Li4ZnCuAl2 (Cmmm)

Li4ZnCuAl2 was derived from Pd2CuAl (I4/mmm) by replacing 50% of the Cu by Zn in an ordered pattern, then replacing Pd by Li.

How was it computed?
We optimised the atoms and lattice with plane-wave PBEsol, keeping the symmetry. For comparison we relaxed it with the hybrid HSE06.

Computing times, on virtual CPUs of a shared Intel Xeon server
Method | k-points | One run
PBEsol | 9×9×7 | 40 s on 1 CPU
r2SCAN | 9×9×7 | 43 s on 1 CPU
HSE06 | 7×7×6 | 48 s on 4 CPUs
One run is the wall time to compute the 8-atom cell from scratch, at fixed geometry with those k-points, plus any analysis of its bands, orbitals and charges, which differs between methods.

The cell's proportions changed by 36% as it relaxed. A machine-learned potential finds that this structure, once disturbed, distorts and gains at least 21 meV per atom. HSE06 tends to make a metal's bands too wide and its moments too large, so a GGA is often nearer to measurement. The density of states is a broadened average over interpolated bands, and can be 20% or more from the value at the Fermi level itself.

Where are the atoms?
The crystal is orthorhombic, Cmmm (No. 65), with a = 5.220 Å, b = 8.522 Å, c = 5.214 Å. Its sites are Al 2b (0, 1/2, 0), 2d (0, 0, 1/2); Zn 2a (0, 0, 0); Cu 2c (0, 1/2, 1/2); Li 8m (1/4, 1/4, 0.252).

What is known of its stability?
At 0 K, PBEsol finds almost no stiffness against one strain.

What does the calculation predict?
Formation energy (eV/atom): PBEsol gives −0.105, HSE06 gives −0.108
Volume per atom (Å³): PBEsol gives 14.50, HSE06 gives 15.09
Density of states at E_F (states/eV per atom): PBEsol gives 0.31, HSE06 gives 0.26
Highest phonon at Γ (cm⁻¹): PBEsol gives 444, HSE06 gives 433

It has no band gap in PBEsol. It has none in HSE06 either. The machine-learned potential MACE-MPA-0 has no result, as it relaxes the parent to another structure.